Relaxed structures: MgF2

The amount of O in MgF2 was varied, by putting it in place of one F atom in cells of 48, 24 and 12 atoms. In each cell the atoms and the lattice relaxed.

O substituting for F in MgF2 (P42/mnm), 3.12% O, spin-polarized, relaxed in HSE06:
{"group": "Fmm2", "cell": {"a": 12.227, "b": 13.133, "c": 13.172}, "sites": [["F", "4a", 0, 0, 0.0238], ["F", "4a", 0, 0, 0.5285], ["F", "4a", 0, 0, 0.7232], ["F", "8b", 0.25, 0.25, 0.2769], ["F", "8b", 0.25, 0.25, 0.4737], ["F", "8c", 0, 0.2492, 0.2767], ["F", "8c", 0, 0.2496, 0.9733], ["F", "8d", 0.2492, 0, 0.5259], ["F", "8d", 0.2494, 0, 0.7225], ["F", "16e", 0.1246, 0.1518, 0.1251], ["F", "16e", 0.125, 0.1518, 0.6252], ["F", "16e", 0.1252, 0.0987, 0.3767], ["F", "16e", 0.1253, 0.0983, 0.8742], ["Mg", "4a", 0, 0, 0.3789], ["Mg", "4a", 0, 0, 0.8739], ["Mg", "8b", 0.25, 0.25, 0.1253], ["Mg", "8c", 0, 0.2495, 0.6248], ["Mg", "8d", 0.1251, 0, 0.6255], ["Mg", "8d", 0.1261, 0, 0.1223], ["Mg", "8d", 0.2495, 0, 0.3739], ["Mg", "16e", 0.1251, 0.2499, 0.8752], ["O", "4a", 0, 0, 0.2245]]}

O substituting for F in MgF2 (P42/mnm), 3.12% O, spin-polarized, relaxed in PBEsol:
{"group": "Fmm2", "cell": {"a": 12.256, "b": 13.128, "c": 13.158}, "sites": [["F", "4a", 0, 0, 0.0237], ["F", "4a", 0, 0, 0.5283], ["F", "4a", 0, 0, 0.7231], ["F", "8b", 0.25, 0.25, 0.2769], ["F", "8b", 0.25, 0.25, 0.4738], ["F", "8c", 0, 0.2493, 0.2767], ["F", "8c", 0, 0.2495, 0.9734], ["F", "8d", 0.2493, 0, 0.5259], ["F", "8d", 0.2493, 0, 0.7225], ["F", "16e", 0.1244, 0.1518, 0.1251], ["F", "16e", 0.1251, 0.1518, 0.6251], ["F", "16e", 0.1252, 0.0988, 0.3768], ["F", "16e", 0.1253, 0.0983, 0.8743], ["Mg", "4a", 0, 0, 0.3784], ["Mg", "4a", 0, 0, 0.8739], ["Mg", "8b", 0.25, 0.25, 0.1253], ["Mg", "8c", 0, 0.2494, 0.6249], ["Mg", "8d", 0.1252, 0, 0.6252], ["Mg", "8d", 0.1258, 0, 0.1225], ["Mg", "8d", 0.2495, 0, 0.3739], ["Mg", "16e", 0.1251, 0.2498, 0.8753], ["O", "4a", 0, 0, 0.2244]]}

O substituting for F in MgF2 (P42/mnm), 3.12% O, spin-polarized, relaxed in r2SCAN:
{"group": "Fmm2", "cell": {"a": 12.192, "b": 13.079, "c": 13.117}, "sites": [["F", "4a", 0, 0, 0.0235], ["F", "4a", 0, 0, 0.5282], ["F", "4a", 0, 0, 0.7233], ["F", "8b", 0.25, 0.25, 0.2767], ["F", "8b", 0.25, 0.25, 0.474], ["F", "8c", 0, 0.2491, 0.2765], ["F", "8c", 0, 0.2495, 0.9736], ["F", "8d", 0.2492, 0, 0.5256], ["F", "8d", 0.2494, 0, 0.7227], ["F", "16e", 0.1245, 0.1515, 0.1252], ["F", "16e", 0.1251, 0.1515, 0.6252], ["F", "16e", 0.1252, 0.099, 0.3768], ["F", "16e", 0.1253, 0.0985, 0.8741], ["Mg", "4a", 0, 0, 0.3788], ["Mg", "4a", 0, 0, 0.8738], ["Mg", "8b", 0.25, 0.25, 0.1253], ["Mg", "8c", 0, 0.2495, 0.6249], ["Mg", "8d", 0.1252, 0, 0.6254], ["Mg", "8d", 0.126, 0, 0.1222], ["Mg", "8d", 0.2495, 0, 0.3738], ["Mg", "16e", 0.1251, 0.2498, 0.8753], ["O", "4a", 0, 0, 0.2246]]}

O substituting for F in MgF2 (P42/mnm), 6.25% O, spin-polarized, relaxed in HSE06:
{"group": "Imm2", "cell": {"a": 6.57, "b": 12.234, "c": 6.609}, "sites": [["F", "2a", 0, 0, 0.1978], ["F", "2b", 0, 0.5, 0.1973], ["F", "2b", 0, 0.5, 0.8041], ["F", "4d", 0, 0.2511, 0.8042], ["F", "4d", 0, 0.2511, 0.1978], ["F", "8e", 0.1964, 0.3754, 0.5003], ["F", "8e", 0.1973, 0.1256, 0.4973], ["Mg", "2a", 0, 0, 0.4934], ["Mg", "2b", 0, 0.5, 0.5017], ["Mg", "4d", 0, 0.1268, 0.0036], ["Mg", "4d", 0, 0.2498, 0.5017], ["Mg", "4d", 0, 0.3753, 0], ["O", "2a", 0, 0, 0.8006]]}

O substituting for F in MgF2 (P42/mnm), 6.25% O, spin-polarized, relaxed in PBEsol:
{"group": "Imm2", "cell": {"a": 6.568, "b": 12.263, "c": 6.599}, "sites": [["F", "2a", 0, 0, 0.1984], ["F", "2b", 0, 0.5, 0.1974], ["F", "2b", 0, 0.5, 0.8039], ["F", "4d", 0, 0.2509, 0.1979], ["F", "4d", 0, 0.2513, 0.804], ["F", "8e", 0.1965, 0.3755, 0.4996], ["F", "8e", 0.1974, 0.1256, 0.4978], ["Mg", "2a", 0, 0, 0.4947], ["Mg", "2b", 0, 0.5, 0.5014], ["Mg", "4d", 0, 0.1264, 0.0029], ["Mg", "4d", 0, 0.2498, 0.5016], ["Mg", "4d", 0, 0.3753, 0.0003], ["O", "2a", 0, 0, 0.8009]]}

O substituting for F in MgF2 (P42/mnm), 6.25% O, spin-polarized, relaxed in r2SCAN:
{"group": "Imm2", "cell": {"a": 6.543, "b": 12.199, "c": 6.581}, "sites": [["F", "2a", 0, 0, 0.1984], ["F", "2b", 0, 0.5, 0.1979], ["F", "2b", 0, 0.5, 0.8035], ["F", "4d", 0, 0.2512, 0.8037], ["F", "4d", 0, 0.2512, 0.1985], ["F", "8e", 0.197, 0.3754, 0.5002], ["F", "8e", 0.1978, 0.1255, 0.4972], ["Mg", "2a", 0, 0, 0.4938], ["Mg", "2b", 0, 0.5, 0.5016], ["Mg", "4d", 0, 0.1267, 0.0036], ["Mg", "4d", 0, 0.2498, 0.5017], ["Mg", "4d", 0, 0.3753, 0.0001], ["O", "2a", 0, 0, 0.8004]]}

O substituting for F in MgF2 (P42/mnm), 12.5% O, spin-polarized, relaxed in HSE06:
12
Lattice="4.6767 -0.0275 3.0626 -0.0275 4.6767 3.0626 -4.6767 0.0275 3.0626" pbc="T T T"
F -0.91 0.91 1.531
F 1.396 1.419 3.075
Mg -0.011 4.66 3.075
O -0.941 0.941 4.594
Mg 2.35 2.299 4.594
Mg -2.384 2.384 4.594
F 0.91 3.739 4.594
F 1.396 1.419 6.113
F -1.447 3.28 6.137
F 3.23 3.253 6.113
Mg -0.011 4.66 6.112
F 0.905 3.744 7.657

O substituting for F in MgF2 (P42/mnm), 12.5% O, spin-polarized, relaxed in PBEsol:
12
Lattice="4.6704 -0.022 3.069 -0.022 4.6704 3.069 -4.6704 0.022 3.069" pbc="T T T"
F -0.909 0.909 1.535
F 1.395 1.419 3.082
Mg -0.007 4.655 3.079
O -0.938 0.938 4.604
Mg 2.348 2.3 4.604
Mg -2.373 2.373 4.604
F 0.914 3.734 4.604
F 1.395 1.419 6.125
F 3.23 3.254 6.125
Mg -0.007 4.655 6.128
F -1.441 3.276 6.151
F 0.911 3.738 7.673

O substituting for F in MgF2 (P42/mnm), 12.5% O, spin-polarized, relaxed in r2SCAN:
12
Lattice="4.6569 -0.0272 3.0538 -0.0272 4.6569 3.0538 -4.6569 0.0272 3.0538" pbc="T T T"
F -0.909 0.909 1.527
F 1.387 1.412 3.066
Mg -0.01 4.64 3.066
O -0.939 0.939 4.581
Mg 2.34 2.29 4.581
Mg -2.372 2.372 4.581
F 0.911 3.719 4.581
F 1.387 1.412 6.096
F 3.218 3.243 6.096
F -1.439 3.27 6.119
Mg -0.01 4.64 6.096
F 0.904 3.726 7.635
